Relaxed structures: WReS4

In a sheet of WReS4, one S atom in 24 (site 3 of 4) was replaced by Se or I. All runs used one cell of 36 atoms, in which the atoms and the in-plane lattice relaxed.

A sheet of WReS4, relaxed in r2SCAN:
36
Lattice="9.7702 5.6322 0 -9.605 5.6329 0 0 0 16.5807" pbc="T T F"
S -3.136 3.841 6.521
S 3.323 3.841 6.521
S 0.176 9.474 6.521
S -6.384 3.921 6.651
S 0.075 3.921 6.651
S 6.533 3.921 6.651
S -1.55 1.002 6.951
S 1.572 1.102 7.036
S -4.696 6.635 6.951
S 1.762 6.635 6.951
S -1.575 6.734 7.036
S 4.884 6.734 7.036
Re -4.665 4.457 8.223
W -1.644 4.528 8.239
Re 1.794 4.457 8.223
W 4.814 4.527 8.239
Re -1.353 10.089 8.223
W 1.668 10.16 8.239
W -3.137 2.253 8.342
W 3.322 2.252 8.342
W 0.175 7.885 8.342
Re -0.116 2.323 8.358
Re -3.263 7.956 8.358
Re 3.196 7.956 8.358
S -6.353 5.678 9.544
S 0.106 5.678 9.544
S 6.564 5.678 9.544
S -0.084 0.145 9.63
S -3.231 5.778 9.63
S 3.227 5.778 9.63
S -4.855 2.859 9.93
S 1.603 2.859 9.93
S -1.544 8.492 9.93
S -1.645 2.939 10.06
S 4.813 2.938 10.06
S 1.667 8.571 10.06

A sheet of WReS4, relaxed in PBEsol:
36
Lattice="9.505 5.5915 0 -9.3797 5.6536 0 0 0 16.5807" pbc="T T F"
S -3.1 3.822 6.533
S 3.195 3.801 6.533
S 0.11 9.434 6.533
S 6.342 3.846 6.617
S -6.248 3.888 6.617
S 0.047 3.867 6.617
S -1.536 0.984 6.962
S 1.536 1.054 6.999
S -4.621 6.617 6.962
S 1.674 6.596 6.962
S -1.549 6.687 6.999
S 4.746 6.666 6.999
Re -4.613 4.493 8.228
W -1.6 4.531 8.239
Re 1.682 4.473 8.228
W 4.695 4.511 8.239
Re -1.403 10.105 8.228
W 1.61 10.143 8.239
W 3.214 2.232 8.342
W -3.081 2.252 8.342
W 0.129 7.864 8.342
Re -0.068 2.29 8.353
Re -3.153 7.923 8.353
Re 3.142 7.902 8.353
S -0.061 0.167 9.619
S -6.217 5.729 9.581
S 0.078 5.709 9.581
S 6.373 5.688 9.581
S -3.145 5.8 9.619
S 3.15 5.779 9.619
S -4.728 2.917 9.963
S 1.567 2.896 9.963
S 4.714 2.941 10.048
S -1.581 2.962 10.048
S -1.518 8.529 9.963
S 1.629 8.574 10.048

Se substituting for S (site 3 of 4) in a sheet of WReS4, 1 in 24, relaxed in r2SCAN:
36
Lattice="9.7822 5.6427 0 -9.6198 5.6498 0 0 0 16.5807" pbc="T T F"
S -3.13 3.826 6.523
S 3.318 3.867 6.528
S 0.171 9.493 6.531
S -6.404 3.908 6.65
S 0.076 3.929 6.663
S 6.546 3.951 6.663
Se -4.706 6.652 6.778
S -1.547 1.004 6.965
S 1.564 1.102 7.041
S -1.561 6.749 7.043
S 1.761 6.652 6.968
S 4.885 6.749 7.053
Re -4.677 4.439 8.205
W -1.646 4.534 8.244
Re 1.794 4.477 8.236
W 4.81 4.545 8.245
Re -1.35 10.121 8.238
W 1.665 10.182 8.244
W 3.308 2.274 8.336
W -3.133 2.25 8.354
Re -0.113 2.33 8.369
W 0.168 7.907 8.352
Re -3.257 7.994 8.353
Re 3.196 7.972 8.371
S -6.354 5.698 9.515
S -0.075 0.146 9.642
S 0.096 5.694 9.552
S 6.575 5.685 9.55
S -3.253 5.798 9.593
S 3.231 5.792 9.646
S -4.86 2.865 9.937
S 1.604 2.871 9.941
S -1.546 8.514 9.941
S 4.819 2.934 10.046
S -1.648 2.953 10.069
S 1.667 8.591 10.067

Se substituting for S (site 3 of 4) in a sheet of WReS4, 1 in 24, relaxed in PBEsol:
36
Lattice="9.5084 5.6215 0 -9.367 5.657 0 0 0 16.5807" pbc="T T F"
S -3.074 3.789 6.524
S 3.199 3.816 6.53
S 0.13 9.444 6.532
S -6.247 3.86 6.616
S 0.059 3.882 6.642
S 6.354 3.906 6.653
Se -4.6 6.628 6.783
S -1.509 0.98 6.962
S 1.53 1.05 7.002
S 1.685 6.611 6.97
S -1.534 6.692 7.001
S 4.746 6.694 7.022
Re -4.597 4.467 8.205
W -1.613 4.541 8.244
Re 1.71 4.499 8.242
Re -1.341 10.146 8.245
W 1.62 10.174 8.238
W -3.05 2.237 8.344
W 3.203 2.257 8.338
W 4.662 4.544 8.252
Re -0.063 2.305 8.369
W 0.122 7.886 8.353
Re 3.118 7.925 8.361
Re -3.127 7.974 8.361
S -6.195 5.741 9.548
S -0.052 0.178 9.64
S 0.075 5.725 9.58
S 6.382 5.702 9.577
S -3.157 5.823 9.595
S 3.144 5.809 9.657
S -4.724 2.906 9.95
S 1.57 2.918 9.974
S 4.705 2.95 10.044
S -1.501 8.568 9.982
S -1.586 2.982 10.06
S 1.627 8.608 10.058

I substituting for S (site 3 of 4) in a sheet of WReS4, 1 in 24, relaxed in r2SCAN:
36
Lattice="9.7335 5.6404 0 -9.6375 5.7569 0 0 0 16.5807" pbc="T T F"
S -3.169 3.769 6.517
S 3.182 3.863 6.543
I -4.738 6.771 6.508
S 0.066 9.587 6.546
S -6.424 3.94 6.676
S 0.036 3.992 6.707
S 6.515 3.998 6.699
S -1.542 1.025 7.018
S 1.514 1.062 6.958
S 1.693 6.706 7.043
S -1.583 6.784 6.989
S 4.802 6.749 7.068
Re -4.661 4.506 8.214
W 4.701 4.531 8.249
W -1.731 4.559 8.245
W 1.572 10.252 8.24
W -3.15 2.252 8.341
W 3.075 2.289 8.324
Re 1.761 4.57 8.286
Re -1.408 10.278 8.27
Re -0.009 2.368 8.394
W 0.051 7.987 8.385
Re 3.141 8.018 8.389
Re -2.997 8.114 8.362
S 6.513 5.688 9.55
S -6.388 5.787 9.451
S 0.022 5.753 9.563
S -3.219 5.892 9.573
S -0.01 0.173 9.659
S 3.227 5.84 9.683
S 4.849 2.822 9.888
S -4.848 2.947 9.935
S -1.631 2.963 10.038
S 1.61 2.962 10.031
S -1.531 8.69 10.048
S 1.626 8.668 10.063

I substituting for S (site 3 of 4) in a sheet of WReS4, 1 in 24, relaxed in PBEsol:
36
Lattice="9.5964 5.6122 0 -9.4929 5.7129 0 0 0 16.5807" pbc="T T F"
S -3.12 3.746 6.518
S 3.14 3.82 6.542
I -4.669 6.71 6.535
S 0.075 9.506 6.537
S -6.328 3.898 6.66
S 0.043 3.96 6.694
S 6.426 3.967 6.69
S -1.509 1.01 7.003
S 1.494 1.039 6.954
S -1.558 6.723 6.988
S 1.673 6.651 7.033
S 4.744 6.698 7.072
Re -4.609 4.479 8.212
W -1.691 4.543 8.245
W 1.563 10.197 8.235
W -3.093 2.232 8.344
W 3.032 2.261 8.328
W 4.645 4.508 8.25
Re 1.735 4.551 8.284
Re -1.371 10.224 8.263
Re -0.012 2.348 8.392
W 0.058 7.927 8.379
Re 3.107 7.962 8.389
Re -2.963 8.053 8.364
S 6.425 5.665 9.549
S -6.292 5.754 9.468
S 0.027 5.729 9.57
S -3.175 5.866 9.575
S -0.015 0.189 9.656
S 3.18 5.822 9.683
S 4.775 2.812 9.907
S -4.774 2.931 9.943
S -1.603 2.959 10.046
S 1.587 2.957 10.035
S -1.506 8.653 10.044
S 1.605 8.629 10.063
